Relaxed structures from a DFT study of interstitial Fe in Ga2O3 (R-3c)

They can include metastable forms and reference structures, such as a clean host or a free molecule. Learned potentials proposed many of the starting structures, and made any amorphous part.

A periodic cell (FeGa32O48, charge +2), relaxed in r2SCAN:
81
Lattice="-4.9855 -8.6352 0 -9.971 0 0 -4.9855 -2.8784 -8.9624" pbc="T T T"
Ga -9.968 -8.653 -8.684
Ga -12.479 -4.311 -8.685
Ga -7.463 -4.309 -8.684
Ga -14.956 -8.637 -8.522
O -9.167 -7.071 -7.914
O -11.512 -5.796 -7.915
O -9.233 -4.405 -7.913
O -13.947 -10.066 -7.818
O -8.986 -10.075 -7.844
O -16.696 -8.794 -7.818
O -11.68 -8.743 -7.808
O -14.224 -7.048 -7.818
O -6.528 -5.746 -7.809
O -14.2 -4.45 -7.843
O -11.703 -2.781 -7.809
O -6.724 -2.747 -7.842
Ga -12.496 -7.196 -7.023
Ga -7.462 -7.225 -7.021
Ga -9.955 -2.854 -7.022
Ga -4.984 -2.879 -7.027
Ga -9.972 -5.761 -6.769
Ga -17.454 -10.084 -6.419
Ga -12.452 -10.079 -6.42
Ga -14.96 -5.749 -6.42
O -15.709 -10.223 -5.602
O -10.729 -10.221 -5.597
O -13.206 -8.499 -5.602
O -8.228 -8.496 -5.604
O -15.95 -7.191 -5.599
O -10.874 -7.157 -5.561
O -13.209 -5.9 -5.606
O -8.302 -5.846 -5.56
O -10.729 -4.275 -5.563
O -5.726 -4.187 -5.596
O -13.455 -2.868 -5.596
O -8.472 -2.883 -5.604
Ga -9.955 -8.687 -4.787
Ga -14.955 -8.637 -4.78
Ga -12.514 -4.305 -4.79
Ga -7.439 -4.282 -4.787
Fe -9.969 -5.758 -4.48
Ga -12.501 -7.234 -4.174
Ga -7.425 -7.21 -4.173
Ga -4.985 -2.879 -4.181
Ga -9.984 -2.828 -4.174
O -11.468 -8.632 -3.358
O -6.485 -8.648 -3.365
O -14.215 -7.329 -3.365
O -9.21 -7.242 -3.399
O -11.637 -5.67 -3.401
O -6.731 -5.616 -3.356
O -9.063 -4.357 -3.4
O -3.989 -4.325 -3.362
O -11.711 -3.021 -3.359
O -6.733 -3.016 -3.36
O -9.21 -1.294 -3.365
O -4.231 -1.294 -3.359
Ga -4.981 -5.767 -2.541
Ga -7.487 -1.437 -2.542
Ga -2.485 -1.433 -2.542
Ga -9.971 -5.759 -2.192
Ga -9.985 -8.663 -1.939
Ga -14.956 -8.637 -1.935
Ga -12.479 -4.291 -1.94
Ga -7.447 -4.321 -1.939
O -8.237 -8.736 -1.151
O -13.414 -5.77 -1.153
O -8.261 -2.773 -1.153
O -13.216 -8.77 -1.119
O -5.741 -7.067 -1.118
O -5.718 -4.469 -1.144
O -3.244 -2.722 -1.144
O -5.993 -1.451 -1.143
O -10.954 -1.441 -1.118
O -10.708 -7.113 -1.048
O -8.431 -5.721 -1.047
O -10.774 -4.445 -1.048
Ga -4.985 -2.88 -0.439
Ga -12.478 -7.207 -0.277
Ga -7.462 -7.206 -0.276
Ga -9.973 -2.863 -0.277

A periodic cell (FeGa32O48, charge +2, atomic moments summing to 2 μB), relaxed in r2SCAN:
81
Lattice="-4.9855 -8.6352 0 -9.971 0 0 -4.9855 -2.8784 -8.9624" pbc="T T T"
Ga -9.985 -8.655 -8.686
Ga -12.494 -4.308 -8.685
Ga -7.479 -4.311 -8.679
Ga -14.967 -8.643 -8.51
O -9.178 -7.074 -7.917
O -11.529 -5.8 -7.927
O -9.249 -4.411 -7.912
O -13.967 -10.079 -7.81
O -9.002 -10.071 -7.841
O -16.71 -8.793 -7.81
O -11.702 -8.762 -7.823
O -14.236 -7.05 -7.81
O -6.543 -5.745 -7.801
O -14.215 -4.448 -7.836
O -11.723 -2.774 -7.815
O -6.74 -2.754 -7.835
Ga -12.501 -7.212 -7.027
Ga -7.477 -7.225 -7.021
Ga -9.98 -2.863 -7.015
Ga -5.001 -2.878 -7.025
Ga -10 -5.77 -6.78
Ga -17.469 -10.08 -6.418
Ga -12.475 -10.088 -6.417
Ga -14.972 -5.749 -6.416
O -15.728 -10.219 -5.593
O -10.751 -10.232 -5.598
O -13.238 -8.511 -5.605
O -8.248 -8.487 -5.597
O -15.974 -7.187 -5.596
O -10.925 -7.214 -5.63
O -13.22 -5.898 -5.602
O -10.757 -4.252 -5.6
O -5.738 -4.191 -5.587
O -13.471 -2.863 -5.597
O -8.491 -2.891 -5.587
O -8.334 -5.832 -5.547
Ga -9.979 -8.699 -4.796
Ga -14.974 -8.636 -4.777
Ga -12.531 -4.298 -4.795
Ga -7.444 -4.273 -4.763
Fe -9.982 -5.758 -4.479
Ga -12.52 -7.243 -4.193
Ga -7.435 -7.218 -4.164
Ga -4.991 -2.879 -4.178
Ga -9.985 -2.817 -4.161
O -6.494 -8.652 -3.36
O -11.473 -8.626 -3.37
O -14.227 -7.325 -3.369
O -9.208 -7.265 -3.358
O -11.63 -5.684 -3.41
O -6.745 -5.618 -3.354
O -3.991 -4.329 -3.362
O -11.716 -3.029 -3.36
O -9.215 -1.284 -3.357
O -4.237 -1.296 -3.363
O -9.039 -4.301 -3.327
O -6.727 -3.005 -3.35
Ga -4.993 -5.767 -2.542
Ga -7.491 -1.428 -2.538
Ga -2.495 -1.437 -2.538
Ga -9.962 -5.746 -2.178
Ga -9.985 -8.652 -1.941
Ga -14.965 -8.638 -1.931
Ga -12.489 -4.291 -1.937
Ga -7.465 -4.305 -1.929
O -13.422 -5.771 -1.156
O -13.226 -8.763 -1.12
O -8.242 -8.744 -1.141
O -5.751 -7.068 -1.121
O -5.729 -4.468 -1.146
O -8.264 -2.755 -1.133
O -3.256 -2.723 -1.146
O -10.964 -1.445 -1.115
O -5.998 -1.437 -1.146
O -10.717 -7.104 -1.045
O -8.436 -5.717 -1.028
O -10.788 -4.443 -1.04
Ga -5 -2.874 -0.446
Ga -12.487 -7.205 -0.275
Ga -7.471 -7.21 -0.271
Ga -9.982 -2.863 -0.271

A periodic cell (FeGa32O48, charge +2, atomic moments summing to 3.9 μB), relaxed in r2SCAN:
81
Lattice="-4.9855 -8.6352 0 -9.971 0 0 -4.9855 -2.8784 -8.9624" pbc="T T T"
Ga -9.97 -8.654 -8.688
Ga -12.478 -4.308 -8.688
Ga -7.462 -4.311 -8.688
Ga -14.954 -8.637 -8.503
O -9.165 -7.07 -7.927
O -11.511 -5.799 -7.928
O -9.236 -4.402 -7.926
O -13.953 -10.075 -7.808
O -8.991 -10.07 -7.838
O -16.701 -8.783 -7.807
O -11.684 -8.759 -7.821
O -14.212 -7.048 -7.807
O -6.512 -5.743 -7.82
O -14.193 -4.448 -7.837
O -11.714 -2.769 -7.82
O -6.726 -2.753 -7.837
Ga -12.477 -7.208 -7.022
Ga -7.462 -7.205 -7.02
Ga -9.973 -2.862 -7.021
Ga -4.984 -2.879 -7.028
Ga -9.971 -5.759 -6.793
Ga -17.458 -10.073 -6.419
Ga -12.462 -10.087 -6.42
Ga -14.949 -5.752 -6.42
O -15.711 -10.215 -5.599
O -10.74 -10.232 -5.598
O -13.212 -8.506 -5.599
O -8.237 -8.486 -5.591
O -15.943 -7.193 -5.599
O -10.894 -7.197 -5.613
O -13.196 -5.899 -5.594
O -8.261 -5.842 -5.613
O -10.755 -4.24 -5.615
O -5.713 -4.191 -5.597
O -13.459 -2.855 -5.597
O -8.478 -2.895 -5.591
Ga -9.966 -8.708 -4.79
Ga -14.956 -8.636 -4.781
Ga -12.526 -4.288 -4.79
Ga -7.42 -4.281 -4.789
Fe -9.97 -5.758 -4.481
Ga -12.521 -7.235 -4.172
Ga -7.414 -7.228 -4.171
Ga -4.985 -2.88 -4.181
Ga -9.975 -2.808 -4.171
O -6.481 -8.661 -3.364
O -11.463 -8.621 -3.371
O -14.227 -7.325 -3.364
O -6.745 -5.617 -3.368
O -3.997 -4.324 -3.363
O -11.703 -3.031 -3.37
O -6.728 -3.011 -3.362
O -9.2 -1.284 -3.363
O -4.229 -1.302 -3.362
O -9.185 -7.276 -3.347
O -11.679 -5.674 -3.349
O -9.046 -4.319 -3.348
Ga -4.992 -5.765 -2.542
Ga -7.478 -1.43 -2.542
Ga -2.482 -1.444 -2.542
Ga -9.97 -5.757 -2.168
Ga -9.968 -8.654 -1.94
Ga -14.956 -8.637 -1.933
Ga -12.479 -4.312 -1.94
Ga -7.463 -4.308 -1.939
O -5.729 -4.468 -1.154
O -3.239 -2.733 -1.154
O -5.987 -1.441 -1.154
O -13.215 -8.764 -1.124
O -8.227 -8.747 -1.142
O -5.747 -7.068 -1.124
O -13.428 -5.774 -1.141
O -8.256 -2.758 -1.141
O -10.95 -1.446 -1.123
O -10.705 -7.114 -1.035
O -8.43 -5.717 -1.033
O -10.775 -4.446 -1.034
Ga -4.986 -2.88 -0.458
Ga -12.479 -7.205 -0.273
Ga -7.462 -7.208 -0.273
Ga -9.97 -2.862 -0.273

A periodic cell (FeGa32O48, charge +4, atomic moments summing to 2 μB), relaxed in r2SCAN:
81
Lattice="-4.9855 -8.6352 0 -9.971 0 0 -4.9855 -2.8784 -8.9624" pbc="T T T"
Ga -9.976 -8.661 -8.685
Ga -12.498 -4.311 -8.684
Ga -7.473 -4.301 -8.684
Ga -14.967 -8.634 -8.456
O -9.157 -7.071 -7.944
O -11.534 -5.815 -7.944
O -9.256 -4.382 -7.942
O -13.939 -10.053 -7.799
O -8.989 -10.072 -7.837
O -16.709 -8.817 -7.796
O -11.674 -8.73 -7.786
O -14.254 -7.035 -7.798
O -6.56 -5.737 -7.788
O -14.215 -4.458 -7.839
O -11.711 -2.802 -7.786
O -6.743 -2.738 -7.837
Ga -12.525 -7.194 -7.053
Ga -7.468 -7.243 -7.053
Ga -9.953 -2.833 -7.054
Ga -4.997 -2.879 -7.038
Ga -9.982 -5.756 -6.86
Ga -17.472 -10.087 -6.41
Ga -12.461 -10.081 -6.412
Ga -14.972 -5.743 -6.413
O -15.718 -10.245 -5.601
O -10.747 -10.235 -5.591
O -13.202 -8.487 -5.602
O -8.239 -8.465 -5.581
O -15.985 -7.181 -5.6
O -13.197 -5.917 -5.583
O -5.725 -4.185 -5.59
O -13.476 -2.858 -5.589
O -8.511 -2.894 -5.581
O -10.773 -7.097 -5.544
O -8.429 -5.773 -5.541
O -10.746 -4.406 -5.541
Ga -9.963 -8.728 -4.79
Ga -14.968 -8.635 -4.783
Ga -12.565 -4.293 -4.789
Ga -7.421 -4.254 -4.788
Fe -9.983 -5.758 -4.478
Ga -12.543 -7.263 -4.169
Ga -7.4 -7.225 -4.167
Ga -4.997 -2.879 -4.173
Ga -10.003 -2.788 -4.167
O -6.489 -8.658 -3.366
O -11.453 -8.623 -3.376
O -14.239 -7.332 -3.366
O -9.219 -7.11 -3.415
O -11.537 -5.743 -3.415
O -6.768 -5.6 -3.373
O -9.193 -4.42 -3.413
O -3.981 -4.335 -3.357
O -11.726 -3.052 -3.374
O -6.763 -3.029 -3.355
O -9.219 -1.281 -3.365
O -4.245 -1.271 -3.355
Ga -4.993 -5.774 -2.545
Ga -7.505 -1.435 -2.545
Ga -2.492 -1.43 -2.545
Ga -9.984 -5.76 -2.096
Ga -10.011 -8.684 -1.903
Ga -14.969 -8.638 -1.917
Ga -12.502 -4.273 -1.903
Ga -7.438 -4.323 -1.905
O -8.253 -8.714 -1.169
O -13.406 -5.78 -1.169
O -5.71 -4.481 -1.16
O -8.29 -2.787 -1.171
O -3.256 -2.699 -1.159
O -6.026 -1.463 -1.157
O -13.222 -8.777 -1.119
O -5.75 -7.058 -1.119
O -10.976 -1.444 -1.118
O -10.709 -7.135 -1.014
O -8.431 -5.701 -1.012
O -10.81 -4.446 -1.012
Ga -4.998 -2.881 -0.5
Ga -12.492 -7.215 -0.271
Ga -7.466 -7.205 -0.273
Ga -9.989 -2.856 -0.274

A periodic cell (FeGa32O48, charge +4, atomic moments summing to 3.9 μB), relaxed in r2SCAN:
81
Lattice="-4.9855 -8.6352 0 -9.971 0 0 -4.9855 -2.8784 -8.9624" pbc="T T T"
Ga -9.977 -8.668 -8.687
Ga -12.489 -4.316 -8.684
Ga -7.462 -4.299 -8.696
Ga -14.966 -8.613 -8.434
O -9.149 -7.074 -7.972
O -9.25 -4.362 -7.963
O -11.517 -5.812 -7.938
O -8.989 -10.076 -7.827
O -13.936 -10.038 -7.793
O -16.712 -8.807 -7.784
O -11.67 -8.729 -7.782
O -14.224 -7.028 -7.787
O -6.527 -5.73 -7.814
O -14.2 -4.456 -7.839
O -11.71 -2.805 -7.78
O -6.744 -2.737 -7.836
Ga -9.95 -2.82 -7.066
Ga -12.499 -7.188 -7.026
Ga -7.46 -7.208 -7.047
Ga -4.993 -2.884 -7.04
Ga -9.936 -5.751 -6.892
Ga -17.472 -10.082 -6.402
Ga -12.46 -10.075 -6.41
Ga -14.948 -5.746 -6.415
O -8.327 -5.796 -5.652
O -15.712 -10.25 -5.604
O -10.749 -10.242 -5.59
O -13.184 -8.482 -5.58
O -8.248 -8.466 -5.571
O -15.956 -7.192 -5.609
O -10.765 -7.091 -5.553
O -13.184 -5.913 -5.561
O -5.703 -4.185 -5.603
O -13.469 -2.856 -5.579
O -8.518 -2.901 -5.584
O -10.733 -4.437 -5.532
Ga -9.973 -8.737 -4.795
Ga -14.958 -8.638 -4.784
Ga -12.572 -4.289 -4.757
Ga -7.407 -4.274 -4.841
Fe -9.982 -5.758 -4.478
Ga -7.391 -7.226 -4.2
Ga -5.007 -2.879 -4.172
Ga -9.994 -2.78 -4.164
Ga -12.56 -7.241 -4.115
O -6.496 -8.66 -3.377
O -11.448 -8.614 -3.374
O -14.263 -7.332 -3.353
O -9.232 -7.08 -3.424
O -6.782 -5.602 -3.396
O -9.201 -4.424 -3.402
O -11.717 -3.049 -3.384
O -6.781 -3.035 -3.376
O -9.217 -1.275 -3.366
O -4.253 -1.266 -3.353
O -11.639 -5.72 -3.305
O -4.009 -4.325 -3.347
Ga -2.493 -1.434 -2.554
Ga -5.018 -5.771 -2.541
Ga -7.506 -1.441 -2.547
Ga -10.031 -5.767 -2.064
Ga -10.015 -8.698 -1.892
Ga -14.973 -8.633 -1.915
Ga -12.505 -4.307 -1.91
Ga -7.465 -4.328 -1.93
O -8.255 -8.711 -1.176
O -5.74 -4.488 -1.17
O -8.294 -2.787 -1.175
O -3.251 -2.709 -1.172
O -6.029 -1.479 -1.163
O -13.22 -8.778 -1.121
O -5.766 -7.061 -1.117
O -13.438 -5.787 -1.143
O -10.975 -1.441 -1.129
O -10.714 -7.155 -0.993
O -8.449 -5.704 -1.019
O -10.817 -4.443 -0.985
Ga -4.996 -2.904 -0.523
Ga -12.5 -7.216 -0.26
Ga -7.476 -7.199 -0.273
Ga -9.987 -2.849 -0.27

A periodic cell (FeGa32O48, atomic moments summing to 1.9 μB), relaxed in r2SCAN:
81
Lattice="-4.9855 -8.6352 0 -9.971 0 0 -4.9855 -2.8784 -8.9624" pbc="T T T"
Ga -9.978 -8.65 -8.675
Ga -12.465 -4.308 -8.674
Ga -7.459 -4.314 -8.682
Ga -14.946 -8.627 -8.534
O -9.181 -7.065 -7.899
O -11.487 -5.78 -7.891
O -6.486 -5.755 -7.852
O -9.224 -4.407 -7.899
O -13.956 -10.075 -7.826
O -8.99 -10.077 -7.842
O -16.696 -8.778 -7.825
O -11.695 -8.75 -7.821
O -14.191 -7.047 -7.821
O -14.188 -4.447 -7.844
O -11.706 -2.757 -7.824
O -6.72 -2.746 -7.845
Ga -12.465 -7.19 -6.995
Ga -7.452 -7.201 -7.018
Ga -9.968 -2.859 -7.005
Ga -4.98 -2.883 -7.023
Ga -9.936 -5.747 -6.708
Ga -17.454 -10.083 -6.417
Ga -12.451 -10.075 -6.423
Ga -14.952 -5.752 -6.423
O -15.708 -10.205 -5.604
O -10.726 -10.219 -5.601
O -13.216 -8.512 -5.596
O -8.227 -8.507 -5.616
O -15.906 -7.213 -5.606
O -10.943 -7.213 -5.551
O -13.218 -5.894 -5.602
O -8.129 -5.869 -5.648
O -10.772 -4.187 -5.562
O -5.717 -4.181 -5.611
O -13.455 -2.866 -5.594
O -8.461 -2.875 -5.615
Ga -9.951 -8.68 -4.782
Ga -14.948 -8.645 -4.774
Ga -12.523 -4.309 -4.76
Ga -7.437 -4.284 -4.798
Fe -9.97 -5.758 -4.477
Ga -12.505 -7.232 -4.163
Ga -7.417 -7.208 -4.201
Ga -4.992 -2.871 -4.188
Ga -9.989 -2.836 -4.18
O -6.485 -8.651 -3.368
O -14.224 -7.336 -3.35
O -9.167 -7.331 -3.4
O -6.722 -5.622 -3.36
O -8.995 -4.3 -3.411
O -4.035 -4.303 -3.355
O -6.723 -3.004 -3.366
O -9.214 -1.297 -3.36
O -4.232 -1.311 -3.357
O -11.479 -8.641 -3.347
O -11.815 -5.646 -3.314
O -11.713 -3.01 -3.346
Ga -4.988 -5.764 -2.539
Ga -7.489 -1.442 -2.539
Ga -2.486 -1.434 -2.545
Ga -10.005 -5.769 -2.251
Ga -9.972 -8.657 -1.957
Ga -7.476 -4.326 -1.967
Ga -14.96 -8.634 -1.938
Ga -12.49 -4.315 -1.943
O -13.22 -8.77 -1.117
O -8.234 -8.759 -1.137
O -10.716 -7.11 -1.062
O -5.752 -7.07 -1.117
O -13.455 -5.761 -1.109
O -8.454 -5.736 -1.07
O -10.76 -4.45 -1.062
O -5.749 -4.469 -1.14
O -8.245 -2.766 -1.141
O -3.245 -2.739 -1.137
O -10.95 -1.44 -1.12
O -5.984 -1.441 -1.135
Ga -4.994 -2.889 -0.427
Ga -12.482 -7.202 -0.279
Ga -7.475 -7.208 -0.288
Ga -9.962 -2.866 -0.287

A periodic cell (FeGa32O48, atomic moments summing to 3.8 μB), relaxed in r2SCAN:
81
Lattice="-4.9855 -8.6352 0 -9.971 0 0 -4.9855 -2.8784 -8.9624" pbc="T T T"
Ga -9.976 -8.651 -8.682
Ga -12.471 -4.308 -8.679
Ga -7.462 -4.315 -8.682
Ga -14.952 -8.634 -8.534
O -9.174 -7.07 -7.914
O -11.5 -5.789 -7.911
O -9.228 -4.407 -7.911
O -13.96 -10.079 -7.822
O -8.996 -10.074 -7.842
O -16.699 -8.777 -7.819
O -11.697 -8.766 -7.834
O -14.202 -7.05 -7.818
O -6.497 -5.748 -7.837
O -14.192 -4.443 -7.839
O -11.717 -2.757 -7.831
O -6.722 -2.754 -7.84
Ga -12.47 -7.207 -7.014
Ga -7.457 -7.201 -7.018
Ga -9.977 -2.863 -7.014
Ga -4.984 -2.879 -7.022
Ga -9.954 -5.757 -6.733
Ga -17.457 -10.077 -6.421
Ga -12.46 -10.083 -6.423
Ga -14.951 -5.752 -6.421
O -15.715 -10.201 -5.602
O -10.735 -10.224 -5.602
O -13.227 -8.518 -5.602
O -8.234 -8.5 -5.608
O -15.92 -7.204 -5.603
O -10.959 -7.246 -5.619
O -13.212 -5.893 -5.603
O -8.172 -5.864 -5.632
O -10.777 -4.17 -5.613
O -5.718 -4.186 -5.603
O -13.458 -2.861 -5.596
O -8.469 -2.885 -5.604
Ga -9.961 -8.684 -4.785
Ga -14.952 -8.642 -4.776
Ga -12.518 -4.299 -4.774
Ga -7.436 -4.286 -4.785
Fe -9.97 -5.758 -4.478
Ga -12.505 -7.23 -4.177
Ga -7.422 -7.217 -4.187
Ga -4.988 -2.874 -4.185
Ga -9.979 -2.831 -4.176
O -6.482 -8.656 -3.365
O -11.472 -8.631 -3.358
O -14.223 -7.33 -3.359
O -6.728 -5.623 -3.358
O -4.021 -4.312 -3.358
O -11.706 -3.016 -3.353
O -6.713 -2.998 -3.359
O -9.205 -1.292 -3.36
O -4.225 -1.316 -3.36
O -9.163 -7.347 -3.348
O -11.77 -5.652 -3.329
O -8.98 -4.268 -3.343
Ga -4.989 -5.765 -2.54
Ga -7.48 -1.433 -2.539
Ga -2.484 -1.439 -2.54
Ga -9.986 -5.759 -2.227
Ga -9.963 -8.654 -1.948
Ga -14.956 -8.637 -1.939
Ga -12.484 -4.316 -1.943
Ga -7.471 -4.309 -1.948
O -13.218 -8.763 -1.122
O -8.224 -8.76 -1.131
O -5.748 -7.073 -1.122
O -13.444 -5.769 -1.124
O -5.739 -4.466 -1.143
O -8.243 -2.75 -1.127
O -3.242 -2.739 -1.143
O -10.944 -1.443 -1.119
O -5.98 -1.437 -1.14
O -10.712 -7.11 -1.05
O -8.44 -5.727 -1.05
O -10.767 -4.446 -1.047
Ga -4.989 -2.882 -0.427
Ga -12.478 -7.201 -0.279
Ga -7.47 -7.208 -0.282
Ga -9.964 -2.865 -0.279

A periodic cell (FeGa32O48, charge +1, atomic moments summing to 2.9 μB), relaxed in r2SCAN:
81
Lattice="-4.9855 -8.6352 0 -9.971 0 0 -4.9855 -2.8784 -8.9624" pbc="T T T"
Ga -9.975 -8.65 -8.682
Ga -12.472 -4.303 -8.68
Ga -7.463 -4.319 -8.68
Ga -14.951 -8.632 -8.524
O -9.185 -7.063 -7.903
O -11.5 -5.786 -7.907
O -9.232 -4.41 -7.907
O -13.959 -10.077 -7.819
O -8.991 -10.071 -7.842
O -16.702 -8.769 -7.82
O -11.698 -8.767 -7.837
O -14.197 -7.051 -7.815
O -6.496 -5.756 -7.839
O -14.193 -4.447 -7.84
O -6.723 -2.754 -7.842
O -11.713 -2.749 -7.837
Ga -12.462 -7.212 -7.005
Ga -7.466 -7.197 -7.005
Ga -9.978 -2.858 -7.007
Ga -4.984 -2.881 -7.023
Ga -9.972 -5.743 -6.731
Ga -17.457 -10.074 -6.419
Ga -12.456 -10.082 -6.421
Ga -14.95 -5.755 -6.419
O -15.713 -10.188 -5.604
O -10.731 -10.233 -5.601
O -13.227 -8.517 -5.599
O -8.235 -8.501 -5.604
O -10.947 -7.258 -5.608
O -15.928 -7.198 -5.598
O -13.206 -5.897 -5.604
O -8.182 -5.865 -5.619
O -5.719 -4.19 -5.604
O -10.775 -4.144 -5.621
O -13.458 -2.863 -5.603
O -8.464 -2.881 -5.606
Ga -9.961 -8.698 -4.776
Ga -14.956 -8.632 -4.773
Ga -12.509 -4.3 -4.787
Ga -7.435 -4.283 -4.785
Fe -9.97 -5.758 -4.483
Ga -12.505 -7.233 -4.176
Ga -7.431 -7.215 -4.174
Ga -4.984 -2.884 -4.188
Ga -9.98 -2.819 -4.185
O -6.483 -8.653 -3.358
O -11.477 -8.635 -3.355
O -14.221 -7.326 -3.358
O -6.734 -5.619 -3.357
O -8.994 -4.26 -3.352
O -4.012 -4.318 -3.364
O -11.706 -3.015 -3.357
O -6.714 -2.999 -3.363
O -9.209 -1.284 -3.36
O -4.228 -1.328 -3.357
O -9.166 -7.37 -3.34
O -11.757 -5.651 -3.342
Ga -4.99 -5.762 -2.543
Ga -7.484 -1.434 -2.541
Ga -2.483 -1.442 -2.542
Ga -9.969 -5.773 -2.231
Ga -9.963 -8.657 -1.954
Ga -12.474 -4.32 -1.955
Ga -7.478 -4.305 -1.957
Ga -14.957 -8.636 -1.938
O -13.218 -8.762 -1.12
O -8.228 -8.768 -1.125
O -10.709 -7.106 -1.054
O -5.748 -7.07 -1.121
O -13.444 -5.761 -1.123
O -8.441 -5.731 -1.054
O -10.755 -4.454 -1.058
O -5.743 -4.465 -1.146
O -8.243 -2.75 -1.125
O -3.239 -2.748 -1.142
O -10.949 -1.445 -1.12
O -5.981 -1.438 -1.142
Ga -4.989 -2.884 -0.438
Ga -12.477 -7.198 -0.281
Ga -7.468 -7.213 -0.281
Ga -9.965 -2.867 -0.279

A periodic cell (FeGa32O48, charge +3, atomic moments summing to 1 μB), relaxed in r2SCAN:
81
Lattice="-4.9855 -8.6352 0 -9.971 0 0 -4.9855 -2.8784 -8.9624" pbc="T T T"
Ga -9.965 -8.658 -8.689
Ga -12.485 -4.311 -8.688
Ga -7.461 -4.303 -8.688
Ga -14.954 -8.637 -8.488
O -9.155 -7.072 -7.935
O -11.521 -5.808 -7.939
O -9.239 -4.39 -7.937
O -13.936 -10.061 -7.808
O -8.983 -10.073 -7.84
O -16.696 -8.808 -7.807
O -11.668 -8.738 -7.796
O -14.235 -7.042 -7.807
O -6.54 -5.739 -7.796
O -14.202 -4.453 -7.84
O -11.703 -2.794 -7.797
O -6.726 -2.744 -7.84
Ga -12.506 -7.195 -7.042
Ga -7.457 -7.237 -7.043
Ga -4.985 -2.879 -7.032
Ga -9.947 -2.846 -7.041
Ga -9.975 -5.754 -6.833
Ga -17.459 -10.084 -6.416
Ga -12.45 -10.082 -6.417
Ga -14.958 -5.747 -6.416
O -15.709 -10.236 -5.603
O -10.731 -10.225 -5.594
O -13.195 -8.492 -5.602
O -8.231 -8.476 -5.592
O -15.965 -7.185 -5.6
O -10.818 -7.117 -5.563
O -13.194 -5.909 -5.594
O -8.375 -5.813 -5.559
O -10.728 -4.346 -5.561
O -5.721 -4.188 -5.592
O -13.459 -2.862 -5.592
O -8.483 -2.892 -5.595
Ga -9.957 -8.704 -4.787
Ga -14.955 -8.637 -4.784
Ga -12.531 -4.298 -4.794
Ga -7.427 -4.272 -4.79
Fe -9.97 -5.758 -4.481
Ga -12.513 -7.244 -4.172
Ga -7.41 -7.218 -4.168
Ga -4.985 -2.879 -4.177
Ga -9.984 -2.813 -4.175
O -6.481 -8.654 -3.369
O -11.457 -8.625 -3.367
O -14.219 -7.328 -3.369
O -9.212 -7.17 -3.4
O -11.565 -5.703 -3.402
O -6.746 -5.607 -3.367
O -9.121 -4.4 -3.398
O -3.975 -4.332 -3.361
O -11.71 -3.04 -3.369
O -6.746 -3.024 -3.359
O -9.209 -1.291 -3.368
O -4.232 -1.28 -3.358
Ga -4.982 -5.77 -2.545
Ga -7.49 -1.435 -2.544
Ga -2.482 -1.432 -2.545
Ga -9.966 -5.762 -2.129
Ga -9.994 -8.671 -1.92
Ga -14.956 -8.638 -1.93
Ga -12.483 -4.279 -1.918
Ga -7.435 -4.321 -1.919
O -8.237 -8.722 -1.164
O -13.401 -5.777 -1.165
O -5.705 -4.475 -1.155
O -8.273 -2.779 -1.165
O -3.244 -2.708 -1.154
O -6.005 -1.456 -1.153
O -13.214 -8.772 -1.121
O -5.739 -7.063 -1.121
O -10.958 -1.443 -1.122
O -10.702 -7.126 -1.024
O -8.42 -5.709 -1.022
O -10.786 -4.445 -1.027
Ga -4.986 -2.879 -0.473
Ga -12.479 -7.213 -0.273
Ga -7.455 -7.206 -0.273
Ga -9.976 -2.858 -0.272

A periodic cell (FeGa32O48, charge +3, atomic moments summing to 2.9 μB), relaxed in r2SCAN:
81
Lattice="-4.9855 -8.6352 0 -9.971 0 0 -4.9855 -2.8784 -8.9624" pbc="T T T"
Ga -9.968 -8.664 -8.697
Ga -12.486 -4.312 -8.686
Ga -7.468 -4.308 -8.687
Ga -14.945 -8.639 -8.483
O -9.146 -7.082 -7.949
O -11.517 -5.81 -7.945
O -9.242 -4.404 -7.923
O -13.943 -10.075 -7.807
O -8.982 -10.076 -7.84
O -16.689 -8.815 -7.805
O -11.678 -8.764 -7.822
O -14.223 -7.044 -7.801
O -6.537 -5.739 -7.796
O -14.201 -4.452 -7.832
O -11.701 -2.8 -7.791
O -6.732 -2.755 -7.841
Ga -7.452 -7.239 -7.052
Ga -12.484 -7.216 -7.04
Ga -9.949 -2.854 -7.032
Ga -4.989 -2.883 -7.035
Ga -9.978 -5.792 -6.836
Ga -17.457 -10.087 -6.416
Ga -12.462 -10.094 -6.424
Ga -14.951 -5.75 -6.414
O -15.712 -10.254 -5.589
O -10.742 -10.247 -5.605
O -13.217 -8.512 -5.609
O -8.234 -8.475 -5.596
O -15.965 -7.191 -5.608
O -10.875 -7.198 -5.648
O -13.192 -5.905 -5.588
O -8.366 -5.812 -5.557
O -5.717 -4.195 -5.587
O -13.459 -2.861 -5.59
O -8.492 -2.902 -5.579
O -10.723 -4.372 -5.542
Ga -9.974 -8.719 -4.827
Ga -14.96 -8.643 -4.785
Ga -12.542 -4.293 -4.782
Ga -7.413 -4.263 -4.767
Fe -9.97 -5.758 -4.481
Ga -12.527 -7.254 -4.195
Ga -7.399 -7.223 -4.18
Ga -4.981 -2.874 -4.176
Ga -9.966 -2.797 -4.134
O -6.481 -8.655 -3.372
O -11.448 -8.614 -3.382
O -14.224 -7.321 -3.374
O -9.218 -7.145 -3.419
O -11.574 -5.704 -3.404
O -6.748 -5.612 -3.373
O -3.975 -4.325 -3.353
O -11.707 -3.041 -3.366
O -6.723 -3.004 -3.352
O -9.198 -1.269 -3.356
O -4.229 -1.263 -3.372
O -9.065 -4.318 -3.313
Ga -4.989 -5.766 -2.547
Ga -7.479 -1.423 -2.538
Ga -2.483 -1.429 -2.545
Ga -9.963 -5.724 -2.126
Ga -9.992 -8.662 -1.929
Ga -14.951 -8.634 -1.927
Ga -12.489 -4.277 -1.909
Ga -7.456 -4.301 -1.922
O -8.239 -8.717 -1.171
O -13.403 -5.777 -1.165
O -5.718 -4.473 -1.161
O -3.252 -2.701 -1.157
O -5.997 -1.441 -1.155
O -13.208 -8.762 -1.12
O -5.739 -7.065 -1.129
O -8.262 -2.753 -1.139
O -10.959 -1.44 -1.121
O -10.698 -7.113 -1.038
O -8.424 -5.707 -1.016
O -10.795 -4.434 -1.013
Ga -4.996 -2.877 -0.478
Ga -12.473 -7.208 -0.274
Ga -7.454 -7.205 -0.275
Ga -9.973 -2.851 -0.265
